Computed properties of La3Cu4Al3In (R3m)

This crystal was derived from La3Cu4Ga4 (I-43m) by replacing Ga by Sn, then replacing Sn by Al, then replacing 25% of the Al by In in an ordered pattern.

Method
Structure relaxed by PBEsol in the program VASP. Also run on that structure: r2SCAN (VASP). Relaxed separately: the machine-learned potential PET-OMat-S.

Computing times, on virtual CPUs of a shared Intel Xeon server
Method | k-points | One run
PBEsol (VASP) | 6×6×6 | 2.8 min on 6 CPUs
r2SCAN (VASP) | 6×6×6 | 9 min on 6 CPUs
PET-OMat-S | n/a | under 1 s on 1 CPU
One run is the wall time to compute the 11-atom cell from scratch, at fixed geometry with those k-points, plus any analysis of its bands, orbitals and charges, which differs between methods.

The density of states is a broadened average over interpolated bands, and can be 20% or more from the value at the Fermi level itself.

Structure
The crystal is trigonal, R3m (No. 160, hexagonal axes), with a = 10.746 Å, c = 6.766 Å. Its sites are Cu 3a (0, 0, 0.229), 9b (0.5007, 0.2504, 0.264); In 3a (0, 0, 0.600); Al 9b (0.2673, 0.1337, 0.125); La 9b (0.0046, 0.5023, 0.001).

Properties
Property | PBEsol | PET-OMat-S | r2SCAN
Formation energy (eV/atom) | −0.310 | −0.306 | n/a
Volume per atom (Å³) | 20.50 | 21.34 | n/a
Bulk modulus (GPa) | n/a | 71 | n/a
Density of states within 0.4 eV of E_F (states/eV per atom) | 0.50 | n/a | 0.42

It has no band gap in PBEsol, and the states at the Fermi level are mainly La d and Cu d. PBEsol in the program GPAW has no result, as it didn't converge within the allowed steps.

Stability
At 0 K, PET-OMat-S finds no imaginary vibration at the zone centre.